Monoclinic Pb2ZnSe3 from first principles

This crystal was built from Cd2HgSe3 (Cc) by replacing Hg by Zn, then replacing Cd by Pb.

Method
The geometry is from HSE06 (our DFT code, 420 eV cutoff) under symmetry constraints. Single-point runs followed with SCAN (GPAW). Values from r2SCAN (our DFT code) follow a separate relaxation.

Computing times, on virtual CPUs of a shared AMD EPYC server
Method | k-points | One run
HSE06 (our DFT code) | 2×2×2 | 90 s on 1 CPU
r2SCAN (our DFT code) | 4×4×4 | 1.9 min on 1 CPU
SCAN (GPAW) | 4×4×4 | not given
MVS (VASP) | 4×4×4 | not given
DD-PBE0 (VASP) | 3×3×2 | not given
One run is the wall time to compute the 12-atom cell from scratch, at fixed geometry with those k-points, plus any analysis of its bands, orbitals and charges, which differs between methods. One run of DD-PBE0 (VASP) leaves out the run for its permittivity. Semilocal runs correct the energies, forces and stresses of HSE06 (our DFT code) for a coarse k-mesh, and a single run's time leaves them out.

The cell's proportions changed by 48% as it relaxed. A machine-learned potential finds that this structure, once disturbed, distorts and gains at least 35 meV per atom. Spin-orbit coupling is left out of the properties listed below, though the crystal holds Pb. The HSE06 k-mesh is coarse, which can put its gap about 0.05 eV off.

Structure
The crystal is monoclinic (Cc). Its primitive cell in fractional coordinates:
a, b, c = 7.842, 7.842, 7.052 Å; α, β, γ = 106.88°, 106.88°, 107°
Se 0.9495 0.8028 0.0817
Se 0.8028 0.9495 0.5817
Se 0.1344 0.6678 0.6143
Se 0.6678 0.1344 0.1143
Se 0.2082 0.3848 0.0865
Se 0.3848 0.2082 0.5865
Pb 0.7945 0.3009 0.5721
Pb 0.3009 0.7945 0.0721
Pb 0.4335 0.5768 0.5369
Pb 0.5768 0.4335 0.0369
Zn 0.923 0.0736 0.9838
Zn 0.0736 0.923 0.4838

Properties
Property | Method and value
Band gap (eV) | HSE06 gives 1.35, r2SCAN gives 0.97, SCAN gives 0.98
Formation energy (eV/atom) | HSE06 gives −0.552, r2SCAN gives −0.591
Volume per atom (Å³) | HSE06 gives 30.16, r2SCAN gives 29.66
Harmonic-mean electron mass (m_e) | r2SCAN gives 0.474

In HSE06 the gap is indirect. PBEsol in our DFT code disagrees on the harmonic-mean electron mass, giving 0.850 m_e. The machine-learned potential SevenNet-0 has no result, as it relaxes the crystal to another structure.

Stability
At 0 K, HSE06 finds no imaginary vibration at the zone centre, though PBEsol in our DFT code finds almost no stiffness against one strain.